Relaxed structures: CsH6AsC2Se2

One point defect at a time was put into CsH6AsC2Se2: As vacancy; Cs vacancy. The perfect cell has 48 atoms. Its lattice was held, and the atoms relaxed.

CsH6AsC2Se2 (C2/c), relaxed in r2SCAN:
{"group": "C2/c", "cell": {"a": 9.956, "b": 10.146, "c": 9.81, "beta": 116.3}, "sites": [["As", "4e", 0, 0.3274, 0.25], ["C", "8f", 0.1335, 0.4454, 0.4067], ["Cs", "4e", 0, 0.108, 0.75], ["H", "8f", 0.067, 0.4804, 0.9299], ["H", "8f", 0.1985, 0.3881, 0.5089], ["H", "8f", 0.2062, 0.4923, 0.3644], ["Se", "8f", 0.1373, 0.2105, 0.1577]]}

CsH6AsC2Se2 (C2/c), relaxed in PBEsol:
{"group": "C2/c", "cell": {"a": 9.882, "b": 9.942, "c": 9.607, "beta": 115.78}, "sites": [["As", "4e", 0, 0.3281, 0.25], ["C", "8f", 0.1336, 0.4475, 0.41], ["Cs", "4e", 0, 0.108, 0.75], ["H", "8f", 0.0673, 0.4751, 0.9345], ["H", "8f", 0.1982, 0.3877, 0.5148], ["H", "8f", 0.2087, 0.4949, 0.3664], ["Se", "8f", 0.1413, 0.2082, 0.1579]]}

CsH6AsC2Se2 (C2/c), relaxed in r2SCAN+rVV10:
{"group": "C2/c", "cell": {"a": 9.779, "b": 10.011, "c": 9.681, "beta": 117.59}, "sites": [["As", "4e", 0, 0.3317, 0.25], ["C", "8f", 0.1392, 0.4503, 0.4117], ["Cs", "4e", 0, 0.1049, 0.75], ["H", "8f", 0.0724, 0.4729, 0.9336], ["H", "8f", 0.2048, 0.3915, 0.517], ["H", "8f", 0.2151, 0.4957, 0.3705], ["Se", "8f", 0.1378, 0.2126, 0.1565]]}

A neutral As vacancy in CsH6AsC2Se2 (C2/c), 48-atom cell, spin-polarized, relaxed in r2SCAN:
{"group": "C2", "cell": {"a": 17.635, "b": 10.146, "c": 9.956, "beta": 94.11}, "sites": [["As", "2b", 0, 0.283, 0.5], ["As", "4c", 0.2448, 0.4461, 0.255], ["C", "4c", 0.076, 0.164, 0.4367], ["C", "4c", 0.1036, 0.7372, 0.0164], ["C", "4c", 0.1676, 0.5558, 0.327], ["C", "4c", 0.1812, 0.0688, 0.8071], ["Cs", "2a", 0, 0.2262, 0], ["Cs", "2b", 0, 0.7188, 0.5], ["Cs", "4c", 0.2497, 0.5123, 0.7572], ["H", "4c", 0.0506, 0.1103, 0.3498], ["H", "4c", 0.0737, 0.6468, 0.0384], ["H", "4c", 0.0943, 0.0953, 0.5167], ["H", "4c", 0.0973, 0.7578, 0.909], ["H", "4c", 0.1223, 0.4915, 0.3569], ["H", "4c", 0.1242, 0.2225, 0.4086], ["H", "4c", 0.1349, 0.0114, 0.8445], ["H", "4c", 0.1453, 0.624, 0.2494], ["H", "4c", 0.1607, 0.1327, 0.7244], ["H", "4c", 0.1639, 0.728, 0.0472], ["H", "4c", 0.194, 0.6088, 0.4134], ["H", "4c", 0.2086, 0.127, 0.8889], ["Se", "4c", 0.0502, 0.4001, 0.6803], ["Se", "4c", 0.0607, 0.8862, 0.1117], ["Se", "4c", 0.1928, 0.3337, 0.0736], ["Se", "4c", 0.2006, 0.8272, 0.5693]]}

A neutral As vacancy in CsH6AsC2Se2 (C2/c), 48-atom cell, spin-polarized, relaxed in PBEsol:
{"group": "C2", "cell": {"a": 17.369, "b": 9.942, "c": 9.882, "beta": 95.04}, "sites": [["As", "2b", 0, 0.2805, 0.5], ["As", "4c", 0.2445, 0.45, 0.2521], ["C", "4c", 0.0792, 0.1608, 0.4426], ["C", "4c", 0.106, 0.7305, 0.0016], ["C", "4c", 0.1671, 0.5656, 0.3205], ["C", "4c", 0.1792, 0.0698, 0.813], ["Cs", "2a", 0, 0.2211, 0], ["Cs", "2b", 0, 0.7126, 0.5], ["Cs", "4c", 0.2481, 0.514, 0.7585], ["H", "4c", 0.0561, 0.1104, 0.3484], ["H", "4c", 0.0831, 0.742, 0.8948], ["H", "4c", 0.0871, 0.6336, 0.0406], ["H", "4c", 0.095, 0.0854, 0.5219], ["H", "4c", 0.1171, 0.5021, 0.3394], ["H", "4c", 0.1302, 0.222, 0.4244], ["H", "4c", 0.1357, 0.0074, 0.8582], ["H", "4c", 0.1494, 0.6427, 0.2439], ["H", "4c", 0.1529, 0.132, 0.7292], ["H", "4c", 0.1696, 0.7368, 0.0082], ["H", "4c", 0.1929, 0.6127, 0.4148], ["H", "4c", 0.2086, 0.1344, 0.8923], ["Se", "4c", 0.0474, 0.4007, 0.6861], ["Se", "4c", 0.0652, 0.8803, 0.1027], ["Se", "4c", 0.1899, 0.3337, 0.069], ["Se", "4c", 0.2015, 0.828, 0.5673]]}

A neutral As vacancy in CsH6AsC2Se2 (C2/c), 48-atom cell, spin-polarized, relaxed in r2SCAN+rVV10:
{"group": "C2", "cell": {"a": 17.179, "b": 10.011, "c": 9.779, "beta": 92.7}, "sites": [["As", "2b", 0, 0.2833, 0.5], ["As", "4c", 0.2447, 0.4523, 0.2552], ["C", "4c", 0.0785, 0.1629, 0.4341], ["C", "4c", 0.1037, 0.724, 0.0146], ["C", "4c", 0.1657, 0.563, 0.3321], ["C", "4c", 0.1775, 0.0741, 0.8088], ["Cs", "2a", 0, 0.2189, 0], ["Cs", "2b", 0, 0.7224, 0.5], ["Cs", "4c", 0.2496, 0.5165, 0.7579], ["H", "4c", 0.0539, 0.1118, 0.3433], ["H", "4c", 0.0731, 0.6333, 0.0418], ["H", "4c", 0.0949, 0.0902, 0.5135], ["H", "4c", 0.0959, 0.743, 0.9052], ["H", "4c", 0.1191, 0.497, 0.3624], ["H", "4c", 0.1292, 0.2221, 0.409], ["H", "4c", 0.1297, 0.0136, 0.8442], ["H", "4c", 0.1432, 0.6342, 0.2557], ["H", "4c", 0.1579, 0.1403, 0.7255], ["H", "4c", 0.1657, 0.715, 0.0416], ["H", "4c", 0.1927, 0.6142, 0.4206], ["H", "4c", 0.2036, 0.132, 0.8938], ["Se", "4c", 0.0499, 0.4023, 0.6824], ["Se", "4c", 0.0615, 0.8782, 0.1117], ["Se", "4c", 0.1916, 0.3389, 0.0727], ["Se", "4c", 0.2009, 0.8305, 0.5682]]}

A neutral Cs vacancy in CsH6AsC2Se2 (C2/c), 48-atom cell, spin-polarized, relaxed in r2SCAN:
{"group": "C2", "cell": {"a": 17.635, "b": 10.146, "c": 9.956, "beta": 94.11}, "sites": [["As", "2a", 0, 0.7767, 0], ["As", "2b", 0, 0.2954, 0.5], ["As", "4c", 0.2428, 0.9609, 0.7517], ["C", "4c", 0.0749, 0.1796, 0.4296], ["C", "4c", 0.0794, 0.6609, 0.9468], ["C", "4c", 0.1636, 0.0793, 0.8016], ["C", "4c", 0.1776, 0.5772, 0.3017], ["Cs", "2b", 0, 0.7369, 0.5], ["Cs", "4c", 0.2436, 0.0228, 0.2468], ["H", "4c", 0.0499, 0.138, 0.3357], ["H", "4c", 0.059, 0.6154, 0.8518], ["H", "4c", 0.0899, 0.1024, 0.5029], ["H", "4c", 0.09, 0.5852, 0.0235], ["H", "4c", 0.1125, 0.0225, 0.8172], ["H", "4c", 0.1247, 0.2389, 0.4116], ["H", "4c", 0.1271, 0.5183, 0.3156], ["H", "4c", 0.1302, 0.7198, 0.9355], ["H", "4c", 0.1522, 0.1513, 0.7214], ["H", "4c", 0.1656, 0.6503, 0.2228], ["H", "4c", 0.1837, 0.1291, 0.8944], ["H", "4c", 0.1978, 0.6253, 0.3955], ["Se", "4c", 0.044, 0.9007, 0.1797], ["Se", "4c", 0.0528, 0.4188, 0.6727], ["Se", "4c", 0.2002, 0.8405, 0.5671], ["Se", "4c", 0.211, 0.342, 0.067]]}

A neutral Cs vacancy in CsH6AsC2Se2 (C2/c), 48-atom cell, spin-polarized, relaxed in PBEsol:
{"group": "C2", "cell": {"a": 17.369, "b": 9.942, "c": 9.882, "beta": 95.04}, "sites": [["As", "2a", 0, 0.7755, 0], ["As", "2b", 0, 0.2945, 0.5], ["As", "4c", 0.243, 0.9624, 0.7518], ["C", "4c", 0.0768, 0.1774, 0.4317], ["C", "4c", 0.081, 0.6583, 0.9482], ["C", "4c", 0.1622, 0.0818, 0.8012], ["C", "4c", 0.1758, 0.5798, 0.3005], ["Cs", "2b", 0, 0.7356, 0.5], ["Cs", "4c", 0.2436, 0.0226, 0.2466], ["H", "4c", 0.0517, 0.1357, 0.3342], ["H", "4c", 0.0602, 0.6135, 0.8496], ["H", "4c", 0.0918, 0.5783, 0.0244], ["H", "4c", 0.0919, 0.0965, 0.5055], ["H", "4c", 0.11, 0.0223, 0.8154], ["H", "4c", 0.1244, 0.5179, 0.3141], ["H", "4c", 0.1281, 0.2391, 0.417], ["H", "4c", 0.1333, 0.7196, 0.9398], ["H", "4c", 0.1498, 0.1574, 0.7208], ["H", "4c", 0.1622, 0.6552, 0.2204], ["H", "4c", 0.1831, 0.132, 0.897], ["H", "4c", 0.1968, 0.6295, 0.3965], ["Se", "4c", 0.0439, 0.902, 0.1839], ["Se", "4c", 0.053, 0.4204, 0.6772], ["Se", "4c", 0.2003, 0.8391, 0.5636], ["Se", "4c", 0.2102, 0.3401, 0.0637]]}

A neutral Cs vacancy in CsH6AsC2Se2 (C2/c), 48-atom cell, spin-polarized, relaxed in r2SCAN+rVV10:
{"group": "C2", "cell": {"a": 17.179, "b": 10.011, "c": 9.779, "beta": 92.7}, "sites": [["As", "2a", 0, 0.7795, 0], ["As", "2b", 0, 0.2907, 0.5], ["As", "4c", 0.2464, 0.9621, 0.7518], ["C", "4c", 0.0797, 0.1739, 0.4344], ["C", "4c", 0.0823, 0.6627, 0.945], ["C", "4c", 0.1652, 0.0814, 0.8065], ["C", "4c", 0.1719, 0.5796, 0.3063], ["Cs", "2b", 0, 0.7332, 0.5], ["Cs", "4c", 0.2463, 0.0219, 0.2464], ["H", "4c", 0.058, 0.1345, 0.3358], ["H", "4c", 0.0641, 0.6215, 0.8453], ["H", "4c", 0.0902, 0.5823, 0.0197], ["H", "4c", 0.0911, 0.0937, 0.5083], ["H", "4c", 0.1123, 0.0242, 0.8215], ["H", "4c", 0.1196, 0.5199, 0.3183], ["H", "4c", 0.1322, 0.2336, 0.4229], ["H", "4c", 0.1353, 0.7221, 0.939], ["H", "4c", 0.1546, 0.1563, 0.7266], ["H", "4c", 0.161, 0.6561, 0.2281], ["H", "4c", 0.1852, 0.1296, 0.9018], ["H", "4c", 0.1919, 0.6253, 0.403], ["Se", "4c", 0.0439, 0.9056, 0.1812], ["Se", "4c", 0.0481, 0.4146, 0.6796], ["Se", "4c", 0.202, 0.8402, 0.5665], ["Se", "4c", 0.2046, 0.341, 0.0674]]}
